Relaxed structures: FeCo6

Biaxial strain was applied to FeCo6 in the (0001) plane. Positive strain is tensile. Indices refer to the conventional cell of the ordered crystal (R-3m). On the cubic axes of the simpler crystal in which Fe and Co aren't told apart, (0001) is of the type {111}. The atoms and the rest of the lattice relaxed, so that the only stress is the imposed one.

FeCo6 (R-3m), -0.75% biaxial strain in the (0001) plane, spin-polarized, relaxed in PBEsol:
{"group": "R-3m", "cell": {"a": 2.439, "c": 42.413}, "sites": [["Co", "6c", 0, 0, 0.0711], ["Co", "6c", 0, 0, 0.2152], ["Co", "6c", 0, 0, 0.3569], ["Fe", "3b", 0, 0, 0.5]]}

FeCo6 (R-3m), +0.75% biaxial strain in the (0001) plane, spin-polarized, relaxed in PBEsol:
{"group": "R-3m", "cell": {"a": 2.476, "c": 42.064}, "sites": [["Co", "6c", 0, 0, 0.0711], ["Co", "6c", 0, 0, 0.2151], ["Co", "6c", 0, 0, 0.3569], ["Fe", "3b", 0, 0, 0.5]]}

FeCo6 (R-3m), +1.5% biaxial strain in the (0001) plane, spin-polarized, relaxed in PBEsol:
{"group": "R-3m", "cell": {"a": 2.494, "c": 41.881}, "sites": [["Co", "6c", 0, 0, 0.0712], ["Co", "6c", 0, 0, 0.2151], ["Co", "6c", 0, 0, 0.3569], ["Fe", "3b", 0, 0, 0.5]]}

FeCo6 (R-3m), +1.5% biaxial strain in the (0001) plane, other dimensions held, spin-polarized, relaxed in PBEsol:
{"group": "R-3m", "cell": {"a": 2.494, "c": 42.244}, "sites": [["Co", "6c", 0, 0, 0.0711], ["Co", "6c", 0, 0, 0.2152], ["Co", "6c", 0, 0, 0.3569], ["Fe", "3b", 0, 0, 0.5]]}
